Relaxed structures: CsCdF3

In CsCdF3, every Cd atom was replaced by Ca or Hg. Each began in the structure of CsCdF3, and the atoms and the lattice relaxed within its symmetry.

CsCdF3 (Pm-3m), relaxed in PBEsol (VASP):
{"group": "Pm-3m", "cell": {"a": 4.471}, "sites": [["Cd", "1b", 0.5, 0.5, 0.5], ["Cs", "1a", 0, 0, 0], ["F", "3c", 0, 0.5, 0.5]]}

CsCdF3 (Pm-3m), relaxed in revPBE (ABINIT):
{"group": "Pm-3m", "cell": {"a": 4.632}, "sites": [["Cd", "1b", 0.5, 0.5, 0.5], ["Cs", "1a", 0, 0, 0], ["F", "3c", 0, 0.5, 0.5]]}

CsCdF3 (Pm-3m), relaxed in optB88-vdW (CP2K):
{"group": "Pm-3m", "cell": {"a": 4.529}, "sites": [["Cd", "1b", 0.5, 0.5, 0.5], ["Cs", "1a", 0, 0, 0], ["F", "3c", 0, 0.5, 0.5]]}

CsCaF3 (Pm-3m), relaxed in PBEsol (VASP):
{"group": "Pm-3m", "cell": {"a": 4.498}, "sites": [["Ca", "1b", 0.5, 0.5, 0.5], ["Cs", "1a", 0, 0, 0], ["F", "3c", 0, 0.5, 0.5]]}

CsCaF3 (Pm-3m), relaxed in revPBE (ABINIT):
{"group": "Pm-3m", "cell": {"a": 4.666}, "sites": [["Ca", "1b", 0.5, 0.5, 0.5], ["Cs", "1a", 0, 0, 0], ["F", "3c", 0, 0.5, 0.5]]}

CsCaF3 (Pm-3m), relaxed in optB88-vdW (CP2K):
{"group": "Pm-3m", "cell": {"a": 4.546}, "sites": [["Ca", "1b", 0.5, 0.5, 0.5], ["Cs", "1a", 0, 0, 0], ["F", "3c", 0, 0.5, 0.5]]}

CsHgF3 (Pm-3m), relaxed in PBEsol (VASP):
{"group": "Pm-3m", "cell": {"a": 4.579}, "sites": [["Cs", "1a", 0, 0, 0], ["F", "3c", 0, 0.5, 0.5], ["Hg", "1b", 0.5, 0.5, 0.5]]}

CsHgF3 (Pm-3m), relaxed in revPBE (ABINIT):
{"group": "Pm-3m", "cell": {"a": 4.753}, "sites": [["Cs", "1a", 0, 0, 0], ["F", "3c", 0, 0.5, 0.5], ["Hg", "1b", 0.5, 0.5, 0.5]]}

CsHgF3 (Pm-3m), relaxed in optB88-vdW (CP2K):
{"group": "Pm-3m", "cell": {"a": 4.644}, "sites": [["Cs", "1a", 0, 0, 0], ["F", "3c", 0, 0.5, 0.5], ["Hg", "1b", 0.5, 0.5, 0.5]]}

CsHgF3 (Pm-3m), held on the lattice of CsCdF3, relaxed in PBEsol (VASP):
{"group": "Pm-3m", "cell": {"a": 4.471}, "sites": [["Cs", "1a", 0, 0, 0], ["F", "3c", 0, 0.5, 0.5], ["Hg", "1b", 0.5, 0.5, 0.5]]}

CsHgF3 (Pm-3m), held on the lattice of CsCdF3, relaxed in revPBE (ABINIT):
{"group": "Pm-3m", "cell": {"a": 4.632}, "sites": [["Cs", "1a", 0, 0, 0], ["F", "3c", 0, 0.5, 0.5], ["Hg", "1b", 0.5, 0.5, 0.5]]}

CsHgF3 (Pm-3m), held on the lattice of CsCdF3, relaxed in optB88-vdW (CP2K):
{"group": "Pm-3m", "cell": {"a": 4.529}, "sites": [["Cs", "1a", 0, 0, 0], ["F", "3c", 0, 0.5, 0.5], ["Hg", "1b", 0.5, 0.5, 0.5]]}
